Ba2TiSnS6 (P4mm)

This crystal was derived from BaTiO3 (P4mm) by replacing O by S, then replacing 50% of the Ti by Sn in an ordered pattern.

Structure relaxed by r2SCAN in the program VASP. Also run on that structure: the hybrid HSE06 (VASP) and LDA+SOC (GPAW). Relaxed separately: PBEsol (VASP).

Computing times, on virtual CPUs of a shared Intel Xeon server
Method | k-points | One run
r2SCAN (VASP) | 5×5×6 | not given
r2SCAN (GPAW) | 5×5×6 | 2.2 min on 8 CPUs
PBEsol (VASP) | 5×5×6 | not given
LDA+SOC (GPAW) | 5×5×6 | 3.1 min on 4 CPUs
MGGAC (VASP) | 5×5×6 | not given
r2SCAN+rVV10 (VASP) | 5×5×6 | not given
HSE12s (VASP) | 3×3×4 | not given
HSE06 (VASP) | 3×3×4 | not given
One run is the wall time to compute the 10-atom cell from scratch, at fixed geometry with those k-points, plus any analysis of its bands, orbitals and charges, which differs between methods.

A machine-learned potential finds that this structure, once disturbed, distorts and gains at least 10 meV per atom. The formation energy's elemental references include the S8 molecule. The density of states is a broadened average over interpolated bands, and can be 20% or more from the value at the Fermi level itself.

Band gap (eV): r2SCAN gives 0.06, HSE06 gives 0.61, PBEsol gives 0.00, LDA+SOC gives 0.00
Formation energy (eV/atom): r2SCAN gives −1.520, PBEsol gives −1.333
Volume per atom (Å³): r2SCAN gives 25.82, PBEsol gives 24.28
Density of states at E_F (states/eV per atom): PBEsol gives 0.25, LDA+SOC gives 0.27

At 0 K, the machine-learned potential SevenNet-0 finds no imaginary vibration in a supercell of 80 atoms.

data_Ba2TiSnS6
_symmetry_space_group_name_H-M 'P4mm'
_symmetry_Int_Tables_number 99
_cell_length_a 6.714
_cell_length_b 6.714
_cell_length_c 5.728
_cell_angle_alpha 90
_cell_angle_beta 90
_cell_angle_gamma 90
loop_
_atom_site_label
_atom_site_fract_x
_atom_site_fract_y
_atom_site_fract_z
S1 0 0 0.9775
S2 0.5 0.5 0.9457
S3 0.2551 0.2551 0.4422
Sn1 0 0 0.5651
Ti1 0.5 0.5 0.5625
Ba1 0 0.5 0.0672